Cubic K3SbO4 from first principles

This crystal was built from K3SbS4 (I-43m) by replacing S by O.

How was it computed?
PBEsol: plane-wave DFT (VASP), gave the structure
MACE-MPA-0: machine-learned potential, relaxed for itself

Computing times, on virtual CPUs of a shared server
Method | k-points | One run
PBEsol (VASP) | 5×5×5 | 58 s on 1 CPU
MACE-MPA-0 | n/a | under 1 s on 1 CPU
One run is the wall time to compute the 8-atom cell from scratch, at fixed geometry with those k-points, plus any analysis of its bands, orbitals and charges, which differs between methods.

A machine-learned potential finds that this structure, once disturbed, distorts and gains at least 47 meV per atom.

Where are the atoms?
{"space_group": "I-43m (No. 217)", "abc_angstrom": [6.666, 6.666, 6.666], "angles": [90, 90, 90], "sites": [["O", "8c", 0.3343, 0.3343, 0.3343], ["K", "6b", 0, 0, 0.5], ["Sb", "2a", 0, 0, 0]]}

What does the calculation predict?
Property | PBEsol | MACE-MPA-0
Band gap (eV) | 2.68 | n/a
Formation energy (eV/atom) | −1.560 | −1.640
Volume per atom (Å³) | 18.52 | 20.46
Harmonic-mean electron mass (m_e) | 0.472 | n/a
Harmonic-mean hole mass (m_e) | 3.76 | n/a
Mean electronic permittivity | 2.94 | n/a
Highest TO phonon at Γ (cm⁻¹) | 678 | 690

In PBEsol the gap is indirect; the valence edge is mainly O p; the conduction edge is mainly O p and Sb s.

What is known of its stability?
At 0 K, PBEsol finds a vibration that is very soft or unstable.